Relaxed structures: Cu2ZnSnS4

A uniaxial stress strained Cu2ZnSnS4 along [001]. Positive strain is tensile. The atoms and the rest of the lattice relaxed, so that the only stress is the imposed one.

Cu2ZnSnS4 (I-4), relaxed in PBE (CP2K):
{"group": "I-4", "cell": {"a": 5.492, "c": 10.97}, "sites": [["Cu", "2a", 0, 0, 0], ["Cu", "2d", 0, 0.5, 0.75], ["S", "8g", 0.2337, 0.7591, 0.8702], ["Sn", "2b", 0, 0, 0.5], ["Zn", "2c", 0, 0.5, 0.25]]}

Cu2ZnSnS4 (I-4), +0.5% uniaxial strain along [001], relaxed in PBEsol (GPAW):
{"group": "I-4", "cell": {"a": 5.372, "c": 10.822}, "sites": [["Cu", "2a", 0, 0, 0], ["Cu", "2d", 0, 0.5, 0.75], ["S", "8g", 0.233, 0.7593, 0.8703], ["Sn", "2b", 0, 0, 0.5], ["Zn", "2c", 0, 0.5, 0.25]]}

Cu2ZnSnS4 (I-4), +0.5% uniaxial strain along [001], relaxed in PBE (CP2K):
{"group": "I-4", "cell": {"a": 5.482, "c": 11.024}, "sites": [["Cu", "2a", 0, 0, 0], ["Cu", "2d", 0, 0.5, 0.75], ["S", "8g", 0.2336, 0.7591, 0.8702], ["Sn", "2b", 0, 0, 0.5], ["Zn", "2c", 0, 0.5, 0.25]]}

Cu2ZnSnS4 (I-4), +1% uniaxial strain along [001], relaxed in PBEsol (GPAW):
{"group": "I-4", "cell": {"a": 5.361, "c": 10.875}, "sites": [["Cu", "2a", 0, 0, 0], ["Cu", "2d", 0, 0.5, 0.75], ["S", "8g", 0.233, 0.7593, 0.8703], ["Sn", "2b", 0, 0, 0.5], ["Zn", "2c", 0, 0.5, 0.25]]}

Cu2ZnSnS4 (I-4), +1% uniaxial strain along [001], relaxed in PBE (CP2K):
{"group": "I-4", "cell": {"a": 5.472, "c": 11.079}, "sites": [["Cu", "2a", 0, 0, 0], ["Cu", "2d", 0, 0.5, 0.75], ["S", "8g", 0.2335, 0.7592, 0.8703], ["Sn", "2b", 0, 0, 0.5], ["Zn", "2c", 0, 0.5, 0.25]]}

Cu2ZnSnS4 (I-4), +1.5% uniaxial strain along [001], relaxed in PBEsol (GPAW):
{"group": "I-4", "cell": {"a": 5.351, "c": 10.929}, "sites": [["Cu", "2a", 0, 0, 0], ["Cu", "2d", 0, 0.5, 0.75], ["S", "8g", 0.2329, 0.7593, 0.8704], ["Sn", "2b", 0, 0, 0.5], ["Zn", "2c", 0, 0.5, 0.25]]}

Cu2ZnSnS4 (I-4), +1.5% uniaxial strain along [001], relaxed in PBE (CP2K):
{"group": "I-4", "cell": {"a": 5.462, "c": 11.134}, "sites": [["Cu", "2a", 0, 0, 0], ["Cu", "2d", 0, 0.5, 0.75], ["S", "8g", 0.2335, 0.7592, 0.8704], ["Sn", "2b", 0, 0, 0.5], ["Zn", "2c", 0, 0.5, 0.25]]}

Cu2ZnSnS4 (I-4), +1.5% uniaxial strain along [001], other dimensions held, relaxed in PBEsol (GPAW):
{"group": "I-4", "cell": {"a": 5.382, "c": 10.929}, "sites": [["Cu", "2a", 0, 0, 0], ["Cu", "2d", 0, 0.5, 0.75], ["S", "8g", 0.2332, 0.759, 0.8704], ["Sn", "2b", 0, 0, 0.5], ["Zn", "2c", 0, 0.5, 0.25]]}

Cu2ZnSnS4 (I-4), +1.5% uniaxial strain along [001], other dimensions held, relaxed in PBE (CP2K):
{"group": "I-4", "cell": {"a": 5.492, "c": 11.134}, "sites": [["Cu", "2a", 0, 0, 0], ["Cu", "2d", 0, 0.5, 0.75], ["S", "8g", 0.2338, 0.759, 0.8704], ["Sn", "2b", 0, 0, 0.5], ["Zn", "2c", 0, 0.5, 0.25]]}
